Relaxed structures: FeCo2NiB4

Biaxial strain was applied to FeCo2NiB4 in the (100) plane. Positive strain is tensile. Indices refer to the conventional cell of the ordered crystal (Pm). The atoms and the rest of the lattice relaxed, so that the only stress is the imposed one.

FeCo2NiB4 (Pm), -1.5% biaxial strain in the (100) plane, spin-polarized, relaxed in PBE (VASP):
{"group": "Pm", "cell": {"a": 3.986, "b": 2.989, "c": 5.17, "beta": 90.86}, "sites": [["B", "1a", 0.1222, 0, 0.0317], ["B", "1a", 0.3758, 0, 0.5344], ["B", "1b", 0.6216, 0.5, 0.4732], ["B", "1b", 0.8821, 0.5, 0.9627], ["Co", "1a", 0.873, 0, 0.6756], ["Co", "1b", 0.3727, 0.5, 0.8233], ["Fe", "1b", 0.1285, 0.5, 0.3238], ["Ni", "1a", 0.6241, 0, 0.1754]]}

FeCo2NiB4 (Pm), -3% biaxial strain in the (100) plane, spin-polarized, relaxed in PBE (VASP):
{"group": "Pm", "cell": {"a": 4.047, "b": 2.944, "c": 5.091, "beta": 90.88}, "sites": [["B", "1a", 0.1224, 0, 0.0321], ["B", "1a", 0.3762, 0, 0.5346], ["B", "1b", 0.6205, 0.5, 0.4728], ["B", "1b", 0.8825, 0.5, 0.9625], ["Co", "1a", 0.8712, 0, 0.6743], ["Co", "1b", 0.3704, 0.5, 0.8244], ["Fe", "1b", 0.1306, 0.5, 0.3248], ["Ni", "1a", 0.6262, 0, 0.1745]]}

FeCo2NiB4 (Pm), -4.5% biaxial strain in the (100) plane, spin-polarized, relaxed in PBE (VASP):
{"group": "Pm", "cell": {"a": 4.118, "b": 2.898, "c": 5.013, "beta": 90.88}, "sites": [["B", "1a", 0.1221, 0, 0.0321], ["B", "1a", 0.3772, 0, 0.5347], ["B", "1b", 0.6188, 0.5, 0.4728], ["B", "1b", 0.8833, 0.5, 0.9626], ["Co", "1a", 0.8692, 0, 0.6729], ["Co", "1b", 0.3678, 0.5, 0.8258], ["Fe", "1b", 0.1329, 0.5, 0.3258], ["Ni", "1a", 0.6287, 0, 0.1734]]}

FeCo2NiB4 (Pm), -4.5% biaxial strain in the (100) plane, other dimensions held, spin-polarized, relaxed in PBE (VASP):
{"group": "Pm", "cell": {"a": 3.933, "b": 2.898, "c": 5.013, "beta": 90.79}, "sites": [["B", "1a", 0.1242, 0, 0.0331], ["B", "1a", 0.3742, 0, 0.5349], ["B", "1b", 0.6234, 0.5, 0.4714], ["B", "1b", 0.8794, 0.5, 0.9624], ["Co", "1a", 0.8728, 0, 0.6744], ["Co", "1b", 0.372, 0.5, 0.8246], ["Fe", "1b", 0.129, 0.5, 0.3248], ["Ni", "1a", 0.625, 0, 0.1745]]}
